Crystal record: In5GaSb6 (C2)

The starting structure is that of InSb (F-43m), with 1/6 of the In replaced by Ga in one ordered arrangement.

How was it computed?
The geometry is from r2SCAN (our DFT code, 500 eV cutoff) under symmetry constraints. Single-point runs followed with the hybrid HSE06 (our DFT code). Values from PBEsol (our DFT code) follow a separate relaxation.

Computing times, on virtual CPUs of a shared AMD EPYC server
Method | k-points | One run
r2SCAN (our DFT code) | 5×5×3 | 2.8 min on 1 CPU
r2SCAN (VASP) | 5×5×3 | not given
PBEsol (our DFT code) | 5×5×3 | 2.9 min on 1 CPU
TM (VASP) | 5×5×3 | not given
r2SCAN+D4 (our DFT code) | 5×5×3 | 76 s on 1 CPU
HSE06 (our DFT code) | 3×3×2 | 90 s on 2 CPUs
HISS+SOC (our DFT code) | 3×3×2 | 4.8 min on 8 CPUs
One run is the wall time to compute the 12-atom cell from scratch, at fixed geometry with those k-points, plus any analysis of its bands, orbitals and charges, which differs between methods. Semilocal runs correct the energies, forces and stresses of HSE06 (our DFT code) and HISS+SOC (our DFT code) for a coarse k-mesh, and a single run's time leaves them out.

Spin-orbit coupling is left out of the properties listed below, though the crystal holds Sb. The HSE06 k-mesh is coarse, which can put its gap about 0.1 eV off.

Where are the atoms?
data_In5GaSb6
_symmetry_space_group_name_H-M 'C2'
_symmetry_Int_Tables_number 5
_cell_length_a 14.495
_cell_length_b 6.477
_cell_length_c 9.18
_cell_angle_alpha 90
_cell_angle_beta 108.43
_cell_angle_gamma 90
loop_
_atom_site_label
_atom_site_fract_x
_atom_site_fract_y
_atom_site_fract_z
Ga1 0 0.3323 0
In1 0.3337 0.3327 0.1626
In2 0 0.3339 0.5
In3 0.1648 0.8338 0.3281
Sb1 0.1597 0.5686 0.0793
Sb2 0.0012 0.0949 0.7608
Sb3 0.3332 0.0869 0.4162

What is known of its stability?
At 0 K, PBEsol finds no imaginary vibration at the zone centre.

What does the calculation predict?
Band gap (eV): r2SCAN gives 0.05, HSE06 gives 0.30, PBEsol gives 0.00
Formation energy (eV/atom): r2SCAN gives −0.236, PBEsol gives −0.077
Volume per atom (Å³): r2SCAN gives 34.07, PBEsol gives 33.56
Bulk modulus (GPa): PBEsol gives 44

The r2SCAN gap is so narrow that the bands may be crossed or inverted.